Crystal record: Na2MnSiO5 (P4/nmm)

The starting structure is that of Na2TiSiO5 (P4/nmm), with Ti replaced by Mn.

VASP relaxed the atoms and the lattice in PBE+U, with PBE PAW potentials (O, Na_pv, Si, Mn_pv), a 520 eV cutoff, Gaussian smearing of 0.05 eV, U = 3.9 eV on Mn d and 4×4×5 k-points along the computed cell's own vectors. r2SCAN was run once at that geometry, with no U, from the same starting spins. The spins are collinear and spin–orbit coupling is left out, so no moment has an orbital part. An atom's moment is the part within a sphere round it, so the atoms' moments needn't add up to the cell's. In a test, such moments on V to Ni lay typically 0.2 to 0.4 μB from measured ordered moments. In a test, a search of spin orders like the one below ended with antiparallel spins for three in four known antiferromagnets, and with parallel ones for seven in eight ferromagnets.

Computing times, on virtual CPUs of a shared Intel Xeon server
Method | k-points | Work | Runs | Total CPU time
PBE+U (VASP) | 4×4×5 | 1 cell of 18 atoms, relaxed | 5 | 32 min
r2SCAN (VASP) | 4×4×5 | 1 cell of 18 atoms, fixed geometry | 1 | 20 min
A total includes any relaxation, mostly from another method's geometry, and further runs for band edges, spin states, other properties or references, whose cells and meshes can differ.

The PBE+U formation energy is against the pure elements, each relaxed by the same method but with no U on Mn. It includes the fitted corrections of Wang et al. (2021) that the Materials Project uses: −0.687 eV for each O and −1.668 eV for each Mn. In a test on known compounds, such values lay typically 0.05 eV per atom from measured enthalpies, and over 0.18 in one case of ten. It doesn't show whether the crystal is stable against other compounds.

The crystal is tetragonal (P4/nmm). Its 18-atom cell in extended XYZ format, in Å:
18
Lattice="6.4477 0 0 0 6.4477 0 0 0 5.1764" pbc="T T T"
O 3.224 0 3.865
O 0 3.224 1.311
O 3.224 1.879 0.954
O 3.224 4.568 0.954
O 5.103 0 0.954
O 1.345 0 0.954
O 1.879 3.224 4.223
O 0 5.103 4.223
O 4.568 3.224 4.223
O 0 1.345 4.223
Na 1.612 1.612 2.588
Na 1.612 4.836 2.588
Na 4.836 1.612 2.588
Na 4.836 4.836 2.588
Si 0 0 0
Si 3.224 3.224 0
Mn 3.224 0 0.438
Mn 0 3.224 4.739

Spin moments in μB, in the same order of atoms:
PBE+U: 0.02 −0.02 −0.03 −0.03 −0.03 −0.03 0.03 0.03 0.03 0.03 0.00 0.00 0.00 0.00 0.00 0.00 3.01 −3.01
r2SCAN: 0.14 −0.14 −0.01 −0.01 −0.01 −0.01 0.01 0.01 0.01 0.01 0.00 0.00 0.00 0.00 0.00 0.00 2.74 −2.74

Net spin moment of the 18-atom cell: PBE+U gives 0.00 μB, r2SCAN gives 0.00 μB
Formation energy: PBE+U gives −2.337 eV/atom
Volume: PBE+U gives 11.96 Å³ per atom

In PBE+U the state given has antiparallel spins that cancel, and a gap at the computed k-points. Its spins started with sizes of 5 μB on Mn. The crystal was first relaxed from a start with parallel spins, and one other pattern of signs was then tried at that geometry. That lay 1 meV per atom of Mn below the first state, so it was relaxed in its turn and is the one given. The first had parallel spins, with a net moment of 6.00 μB for this cell. So small a difference leaves the true order open. The relaxation kept the symmetry of the atoms and their starting spins. Any distortions of under 0.02 Å were then averaged out.